Relaxed structures: SrLaRu2Si2

One point defect at a time was put into SrLaRu2Si2: Ru vacancy; La vacancy. The perfect cell has 24 atoms. Its lattice was held, and the atoms relaxed.

SrLaRu2Si2 (P4mm), relaxed in SG4 (VASP):
{"group": "P4mm", "cell": {"a": 4.23, "c": 7.212}, "sites": [["La", "1a", 0, 0, 0.3665], ["Ru", "2c", 0, 0.5, 0.6677], ["Si", "1a", 0, 0, 0.826], ["Si", "1b", 0.5, 0.5, 0.5099], ["Sr", "1b", 0.5, 0.5, 0.0009]]}

A neutral Ru vacancy in SrLaRu2Si2 (P4mm), 24-atom cell, relaxed in r2SCAN (our DFT code):
{"group": "Imm2", "cell": {"a": 8.523, "b": 8.523, "c": 14.905}, "sites": [["La", "4c", 0.2444, 0.5, 0.3106], ["La", "4c", 0.2469, 0, 0.312], ["Ru", "2a", 0, 0, 0.1659], ["Ru", "2a", 0, 0, 0.6678], ["Ru", "2b", 0, 0.5, 0.6676], ["Ru", "8e", 0.2464, 0.2511, 0.6663], ["Si", "4c", 0.2471, 0.5, 0.5884], ["Si", "4c", 0.2488, 0.5, 0.0962], ["Si", "4d", 0, 0.2511, 0.745], ["Si", "4d", 0, 0.257, 0.2326], ["Sr", "4d", 0, 0.2481, 0.503], ["Sr", "4d", 0, 0.2578, 0.0071]]}

A neutral Ru vacancy in SrLaRu2Si2 (P4mm), 24-atom cell, relaxed in PBEsol (our DFT code):
{"group": "Imm2", "cell": {"a": 8.469, "b": 8.469, "c": 14.382}, "sites": [["La", "4c", 0.2453, 0.5, 0.3157], ["La", "4c", 0.2472, 0, 0.3149], ["Ru", "2a", 0, 0, 0.1667], ["Ru", "2a", 0, 0, 0.667], ["Ru", "2b", 0, 0.5, 0.6675], ["Ru", "8e", 0.2459, 0.2516, 0.6661], ["Si", "4c", 0.2458, 0.5, 0.094], ["Si", "4c", 0.2477, 0.5, 0.5847], ["Si", "4d", 0, 0.2503, 0.7486], ["Si", "4d", 0, 0.2616, 0.2351], ["Sr", "4d", 0, 0.2478, 0.4992], ["Sr", "4d", 0, 0.2573, 0.0031]]}

A neutral Ru vacancy in SrLaRu2Si2 (P4mm), 24-atom cell, relaxed in SG4 (VASP):
{"group": "Imm2", "cell": {"a": 8.461, "b": 8.461, "c": 14.425}, "sites": [["La", "4c", 0.2455, 0.5, 0.316], ["La", "4c", 0.246, 0, 0.3143], ["Ru", "2a", 0, 0, 0.1666], ["Ru", "2a", 0, 0, 0.6674], ["Ru", "2b", 0, 0.5, 0.6677], ["Ru", "8e", 0.2456, 0.2519, 0.6661], ["Si", "4c", 0.2446, 0.5, 0.0952], ["Si", "4c", 0.2475, 0.5, 0.5848], ["Si", "4d", 0, 0.2504, 0.7489], ["Si", "4d", 0, 0.2633, 0.2344], ["Sr", "4d", 0, 0.2475, 0.4989], ["Sr", "4d", 0, 0.2572, 0.0025]]}

A neutral La vacancy in SrLaRu2Si2 (P4mm), 24-atom cell, relaxed in r2SCAN (our DFT code):
{"group": "I4mm", "cell": {"a": 8.523, "c": 14.905}, "sites": [["La", "2a", 0, 0, 0.0621], ["La", "4b", 0, 0.5, 0.0599], ["Ru", "8d", 0, 0.2493, 0.9152], ["Ru", "8d", 0, 0.2499, 0.4169], ["Si", "2a", 0, 0, 0.3477], ["Si", "2a", 0, 0, 0.8439], ["Si", "4b", 0, 0.5, 0.3401], ["Si", "8c", 0.2495, 0.2495, 0.491], ["Sr", "8c", 0.2488, 0.2488, 0.7525]]}

A neutral La vacancy in SrLaRu2Si2 (P4mm), 24-atom cell, relaxed in PBEsol (our DFT code):
{"group": "I4mm", "cell": {"a": 8.469, "c": 14.382}, "sites": [["La", "2a", 0, 0, 0.0663], ["La", "4b", 0, 0.5, 0.0632], ["Ru", "8d", 0, 0.2493, 0.9157], ["Ru", "8d", 0, 0.2495, 0.4167], ["Si", "2a", 0, 0, 0.343], ["Si", "2a", 0, 0, 0.8416], ["Si", "4b", 0, 0.5, 0.3367], ["Si", "8c", 0.2488, 0.2488, 0.4948], ["Sr", "8c", 0.2479, 0.2479, 0.749]]}

A neutral La vacancy in SrLaRu2Si2 (P4mm), 24-atom cell, relaxed in SG4 (VASP):
{"group": "I4mm", "cell": {"a": 8.461, "c": 14.425}, "sites": [["La", "2a", 0, 0, 0.0664], ["La", "4b", 0, 0.5, 0.0631], ["Ru", "8d", 0, 0.2493, 0.4169], ["Ru", "8d", 0, 0.2494, 0.9159], ["Si", "2a", 0, 0, 0.3428], ["Si", "2a", 0, 0, 0.842], ["Si", "4b", 0, 0.5, 0.3372], ["Si", "8c", 0.249, 0.249, 0.4948], ["Sr", "8c", 0.2476, 0.2476, 0.7483]]}
